Crystal record: Cr2In2C (P63/mmc)

This crystal was built from Mo2Ga2C (P63/mmc) by replacing Ga by In, then replacing Mo by Cr.

VASP relaxed the cell in PBEsol, with PBE PAW potentials (C, Cr_pv, In_d), a 520 eV cutoff, Gaussian smearing of 0.1 eV. That geometry also served for r2SCAN (VASP) and TM (VASP). A copy was also relaxed with the machine-learned potential PET-OMat-S.

Computing times, on virtual CPUs of a shared Intel Xeon server
Method | k-points | One run
PBEsol (VASP) | 12×12×2 | 5.5 min on 4 CPUs
r2SCAN (VASP) | 12×12×2 | 26 min on 6 CPUs
TM (VASP) | 12×12×2 | 32 min on 6 CPUs
PET-OMat-S | n/a | under 1 s on 1 CPU
One run is the wall time to compute the 10-atom cell from scratch, at fixed geometry with those k-points, plus any analysis of its bands, orbitals and charges, which differs between methods.

The formation energy's elemental references include diamond-cubic C. TM is Tao and Mo's meta-GGA, which comes from an expansion of the density matrix. The density of states is a broadened average over interpolated bands, and can be 20% or more from the value at the Fermi level itself. The spins were started parallel, and another order may lie lower.

{"space_group": "P63/mmc (No. 194)", "abc_angstrom": [3.014, 3.014, 18.281], "angles": [90, 90, 120], "sites": [["C", "2a", 0, 0, 0], ["In", "4f", 0.6667, 0.3333, 0.1728], ["Cr", "4f", 0.3333, 0.6667, 0.0525]]}

Property | Method and value
Formation energy (eV/atom) | PBEsol gives 0.008, PET-OMat-S gives 0.030
Spin moment per atom (μB) | PBEsol gives 0.09, r2SCAN gives 0.47, TM gives 0.13
Volume per atom (Å³) | PBEsol gives 14.38, PET-OMat-S gives 15.22
Bulk modulus (GPa) | PET-OMat-S gives 96
Density of states at E_F (states/eV per atom) | PBEsol gives 0.78, r2SCAN gives 0.51, TM gives 0.71

It has no band gap in PBEsol, and the states at the Fermi level are mainly Cr d.

At 0 K, PET-OMat-S finds no imaginary vibration in a supercell of 40 atoms.